Relaxed structures: Nb3Cr3C

In Nb3Cr3C, one Nb atom in 12 was replaced by Sc, Mo or W. All runs used one cell of 28 atoms, in which the atoms and the lattice relaxed.

Sc substituting for Nb in Nb3Cr3C (Fd-3m), 1 in 12, relaxed in r2SCAN:
{"group": "Imm2", "cell": {"a": 8.142, "b": 8.166, "c": 11.492}, "sites": [["C", "4c", 0.2497, 0, 0.1252], ["C", "4d", 0, 0.2452, 0.8733], ["Cr", "4c", 0.1539, 0, 0.4218], ["Cr", "4c", 0.1563, 0.5, 0.3296], ["Cr", "4c", 0.2499, 0, 0.6257], ["Cr", "4d", 0, 0.158, 0.5776], ["Cr", "4d", 0, 0.2506, 0.3758], ["Cr", "4d", 0, 0.3424, 0.1732], ["Nb", "2a", 0, 0, 0.192], ["Nb", "2a", 0, 0, 0.8043], ["Nb", "2b", 0, 0.5, 0.5591], ["Nb", "8e", 0.1909, 0.1925, 0.9998], ["Nb", "8e", 0.193, 0.3062, 0.75], ["Sc", "2b", 0, 0.5, 0.941]]}

Sc substituting for Nb in Nb3Cr3C (Fd-3m), 1 in 12, relaxed in PBEsol:
{"group": "Imm2", "cell": {"a": 8.084, "b": 8.114, "c": 11.416}, "sites": [["C", "4c", 0.2498, 0, 0.1253], ["C", "4d", 0, 0.2457, 0.8735], ["Cr", "4c", 0.1538, 0, 0.4219], ["Cr", "4c", 0.1565, 0.5, 0.3295], ["Cr", "4c", 0.25, 0.5, 0.1257], ["Cr", "4d", 0, 0.1579, 0.5777], ["Cr", "4d", 0, 0.2512, 0.3755], ["Cr", "4d", 0, 0.3424, 0.1728], ["Nb", "2a", 0, 0, 0.1924], ["Nb", "2a", 0, 0, 0.8042], ["Nb", "2b", 0, 0.5, 0.5587], ["Nb", "8e", 0.1911, 0.1925, 0.9999], ["Nb", "8e", 0.1932, 0.306, 0.75], ["Sc", "2b", 0, 0.5, 0.9413]]}

Sc substituting for Nb in Nb3Cr3C (Fd-3m), 1 in 12, relaxed in HSE06:
{"group": "Imm2", "cell": {"a": 8.096, "b": 8.126, "c": 11.426}, "sites": [["C", "4c", 0.2497, 0, 0.875], ["C", "4d", 0, 0.2453, 0.1268], ["Cr", "4c", 0.1537, 0, 0.5782], ["Cr", "4c", 0.1564, 0.5, 0.6704], ["Cr", "4c", 0.25, 0.5, 0.8741], ["Cr", "4d", 0, 0.1578, 0.4226], ["Cr", "4d", 0, 0.2504, 0.6242], ["Cr", "4d", 0, 0.3425, 0.8261], ["Nb", "2a", 0, 0, 0.1941], ["Nb", "2a", 0, 0, 0.8093], ["Nb", "2b", 0, 0.5, 0.44], ["Nb", "8e", 0.1899, 0.1914, 0.0003], ["Nb", "8e", 0.192, 0.3073, 0.2501], ["Sc", "2b", 0, 0.5, 0.0599]]}

Mo substituting for Nb in Nb3Cr3C (Fd-3m), 1 in 12, relaxed in r2SCAN:
{"group": "Imm2", "cell": {"a": 8.083, "b": 8.125, "c": 11.49}, "sites": [["C", "4c", 0.2458, 0.5, 0.6237], ["C", "4d", 0, 0.25, 0.8758], ["Cr", "4c", 0.156, 0, 0.4212], ["Cr", "4c", 0.1562, 0.5, 0.3294], ["Cr", "4c", 0.2489, 0, 0.6252], ["Cr", "4d", 0, 0.1582, 0.5783], ["Cr", "4d", 0, 0.2503, 0.3749], ["Cr", "4d", 0, 0.3434, 0.1722], ["Mo", "2b", 0, 0.5, 0.5571], ["Nb", "2a", 0, 0, 0.1906], ["Nb", "2a", 0, 0, 0.8084], ["Nb", "2b", 0, 0.5, 0.9433], ["Nb", "8e", 0.1918, 0.308, 0.7499], ["Nb", "8e", 0.1941, 0.1926, 0.9999]]}

Mo substituting for Nb in Nb3Cr3C (Fd-3m), 1 in 12, relaxed in PBEsol:
{"group": "Imm2", "cell": {"a": 8.03, "b": 8.074, "c": 11.417}, "sites": [["C", "4c", 0.2459, 0.5, 0.6238], ["C", "4d", 0, 0.25, 0.8758], ["Cr", "4c", 0.1561, 0, 0.4211], ["Cr", "4c", 0.1563, 0.5, 0.3294], ["Cr", "4c", 0.249, 0, 0.6253], ["Cr", "4d", 0, 0.1583, 0.5783], ["Cr", "4d", 0, 0.2503, 0.3751], ["Cr", "4d", 0, 0.3433, 0.1721], ["Mo", "2b", 0, 0.5, 0.557], ["Nb", "2a", 0, 0, 0.1907], ["Nb", "2a", 0, 0, 0.8081], ["Nb", "2b", 0, 0.5, 0.9432], ["Nb", "8e", 0.1919, 0.3079, 0.7499], ["Nb", "8e", 0.1942, 0.1927, 0.9999]]}

Mo substituting for Nb in Nb3Cr3C (Fd-3m), 1 in 12, relaxed in HSE06:
{"group": "Imm2", "cell": {"a": 8.029, "b": 8.08, "c": 11.423}, "sites": [["C", "4c", 0.2459, 0.5, 0.6237], ["C", "4d", 0, 0.25, 0.8758], ["Cr", "4c", 0.1557, 0, 0.4211], ["Cr", "4c", 0.1562, 0.5, 0.3297], ["Cr", "4c", 0.2485, 0, 0.6251], ["Cr", "4d", 0, 0.1582, 0.5781], ["Cr", "4d", 0, 0.2507, 0.3746], ["Cr", "4d", 0, 0.3437, 0.1724], ["Mo", "2b", 0, 0.5, 0.5577], ["Nb", "2a", 0, 0, 0.1899], ["Nb", "2a", 0, 0, 0.8093], ["Nb", "2b", 0, 0.5, 0.9426], ["Nb", "8e", 0.1913, 0.3085, 0.75], ["Nb", "8e", 0.1937, 0.1922, 0.9999]]}

W substituting for Nb in Nb3Cr3C (Fd-3m), 1 in 12, relaxed in r2SCAN:
{"group": "Imm2", "cell": {"a": 8.082, "b": 8.126, "c": 11.486}, "sites": [["C", "4c", 0.2453, 0.5, 0.6235], ["C", "4d", 0, 0.2501, 0.8756], ["Cr", "4c", 0.1561, 0, 0.4212], ["Cr", "4c", 0.1562, 0.5, 0.3296], ["Cr", "4c", 0.249, 0, 0.6254], ["Cr", "4d", 0, 0.1584, 0.5783], ["Cr", "4d", 0, 0.2506, 0.3755], ["Cr", "4d", 0, 0.3434, 0.1724], ["Nb", "2a", 0, 0, 0.1904], ["Nb", "2a", 0, 0, 0.8083], ["Nb", "2b", 0, 0.5, 0.9435], ["Nb", "8e", 0.1915, 0.308, 0.7498], ["Nb", "8e", 0.1939, 0.1929, 0.9998], ["W", "2b", 0, 0.5, 0.5567]]}

W substituting for Nb in Nb3Cr3C (Fd-3m), 1 in 12, relaxed in PBEsol:
{"group": "Imm2", "cell": {"a": 8.032, "b": 8.075, "c": 11.413}, "sites": [["C", "4c", 0.2458, 0.5, 0.6236], ["C", "4d", 0, 0.2501, 0.8757], ["Cr", "4c", 0.1562, 0, 0.4211], ["Cr", "4c", 0.1563, 0.5, 0.3295], ["Cr", "4c", 0.2492, 0, 0.6254], ["Cr", "4d", 0, 0.1583, 0.5783], ["Cr", "4d", 0, 0.2506, 0.3756], ["Cr", "4d", 0, 0.3433, 0.1723], ["Nb", "2a", 0, 0, 0.1906], ["Nb", "2a", 0, 0, 0.808], ["Nb", "2b", 0, 0.5, 0.9435], ["Nb", "8e", 0.1916, 0.3079, 0.7498], ["Nb", "8e", 0.194, 0.193, 0.9998], ["W", "2b", 0, 0.5, 0.5566]]}

W substituting for Nb in Nb3Cr3C (Fd-3m), 1 in 12, relaxed in HSE06:
{"group": "Imm2", "cell": {"a": 8.033, "b": 8.08, "c": 11.421}, "sites": [["C", "4c", 0.246, 0.5, 0.6236], ["C", "4d", 0, 0.2501, 0.8756], ["Cr", "4c", 0.1558, 0, 0.4212], ["Cr", "4c", 0.1561, 0.5, 0.3298], ["Cr", "4c", 0.249, 0, 0.6253], ["Cr", "4d", 0, 0.1582, 0.5781], ["Cr", "4d", 0, 0.2509, 0.3753], ["Cr", "4d", 0, 0.3435, 0.1725], ["Nb", "2a", 0, 0, 0.19], ["Nb", "2a", 0, 0, 0.809], ["Nb", "2b", 0, 0.5, 0.9427], ["Nb", "8e", 0.1911, 0.3085, 0.7498], ["Nb", "8e", 0.1934, 0.1924, 0.9998], ["W", "2b", 0, 0.5, 0.5574]]}
